Relaxed structures: GeSiO4

In GeSiO4 at 2 GPa, every Si atom was replaced by Ti, Sn or Hf. Each began in the structure of GeSiO4, and the atoms and the lattice relaxed at 2 GPa within its symmetry.

GeSiO4 (P-3m1), at 2 GPa, relaxed in PBE (GPAW) (doubtful):
{"group": "P-3m1", "cell": {"a": 5.447, "c": 9.022}, "sites": [["Ge", "2d", "1/3", "2/3", 0.4253], ["O", "2d", "1/3", "2/3", 0.2334], ["O", "3e", 0, 0.5, 0], ["O", "3f", 0, 0.5, 0.5], ["Si", "2d", "1/3", "2/3", 0.0539]]}

GeTiO4 (P-3m1), at 2 GPa, relaxed in PBE (GPAW):
{"group": "P-3m1", "cell": {"a": 5.743, "c": 9.589}, "sites": [["Ge", "2d", "1/3", "2/3", 0.4422], ["O", "2d", "1/3", "2/3", 0.2597], ["O", "3e", 0, 0.5, 0], ["O", "3f", 0, 0.5, 0.5], ["Ti", "2d", "1/3", "2/3", 0.0714]]}

GeSnO4 (P-3m1), at 2 GPa, relaxed in PBE (GPAW):
{"group": "P-3m1", "cell": {"a": 5.866, "c": 9.939}, "sites": [["Ge", "2d", "1/3", "2/3", 0.4488], ["O", "2d", "1/3", "2/3", 0.2738], ["O", "3e", 0, 0.5, 0], ["O", "3f", 0, 0.5, 0.5], ["Sn", "2d", "1/3", "2/3", 0.0822]]}

GeHfO4 (P-3m1), at 2 GPa, relaxed in PBE (GPAW) (doubtful):
{"group": "P-3m1", "cell": {"a": 5.853, "c": 10.262}, "sites": [["Ge", "2d", "1/3", "2/3", 0.4487], ["Hf", "2d", "1/3", "2/3", 0.0874], ["O", "2d", "1/3", "2/3", 0.2786], ["O", "3e", 0, 0.5, 0], ["O", "3f", 0, 0.5, 0.5]]}
